Computed properties of ScIrGa (Pnma)

The starting structure is a calculated one from the Alexandria database (agm002314816).

We optimised the atoms and lattice with plane-wave r2SCAN in our DFT code, keeping the symmetry. We then ran the hybrid HSE06 (our DFT code) on the result. For comparison we relaxed it with PBEsol (our DFT code) and the machine-learned potential PET-MAD-S 1.6.

Computing times, on virtual CPUs of a shared AMD EPYC server
Method | k-points | One run
r2SCAN (our DFT code) | 5×8×4 | 75 s on 1 CPU
r2SCAN (GPAW) | 5×8×4 | not given
PBEsol (our DFT code) | 5×8×4 | 52 s on 1 CPU
OFR2 (VASP) | 5×8×4 | not given
r2SCAN+rVV10 (VASP) | 5×8×4 | not given
HISS (our DFT code) | 5×8×4 | 57 s on 8 CPUs
HSE06 (our DFT code) | 5×8×4 | 56 s on 8 CPUs
PET-MAD-S 1.6 | n/a | under 1 s on 1 CPU
One run is the wall time to compute the 12-atom cell from scratch, at fixed geometry with those k-points, plus any analysis of its bands, orbitals and charges, which differs between methods.

HSE06 tends to make a metal's bands too wide and its moments too large, so a GGA is often nearer to measurement. The density of states is a broadened average over interpolated bands, and can be 20% or more from the value at the Fermi level itself.

The crystal is orthorhombic (Pnma). Its primitive cell in POSCAR format:
ScIrGa
1.0
6.3606 0 0
0 4.2677 0
0 0 7.4899
Sc Ga Ir
4 4 4
Direct
0.5214 0.25 0.6854
0.4786 0.75 0.3146
0.9786 0.75 0.1854
0.0214 0.25 0.8146
0.6594 0.25 0.0651
0.3406 0.75 0.9349
0.8406 0.75 0.5651
0.1594 0.25 0.4349
0.7602 0.25 0.3887
0.2398 0.75 0.6113
0.7398 0.75 0.8887
0.2602 0.25 0.1113

Property | r2SCAN | HSE06 | PBEsol | PET-MAD-S 1.6
Formation energy (eV/atom) | −0.944 | n/a | −0.851 | −0.939
Volume per atom (Å³) | 16.94 | n/a | 16.62 | 16.95
Bulk modulus (GPa) | n/a | n/a | 146 | 137
Density of states within 0.4 eV of E_F (states/eV per atom) | 0.50 | 0.42 | 0.52 | n/a
Shear modulus (GPa) | n/a | n/a | 35 | 38
Debye temperature from elasticity (K) | n/a | n/a | 245 | 256

It has no band gap in r2SCAN. It has none in HISS or HSE06 either.

A sample of this composition has been made, with a cell that fits P63/mcm (Heletta et al., 2019).

At 0 K, PBEsol finds no imaginary vibration at the zone centre.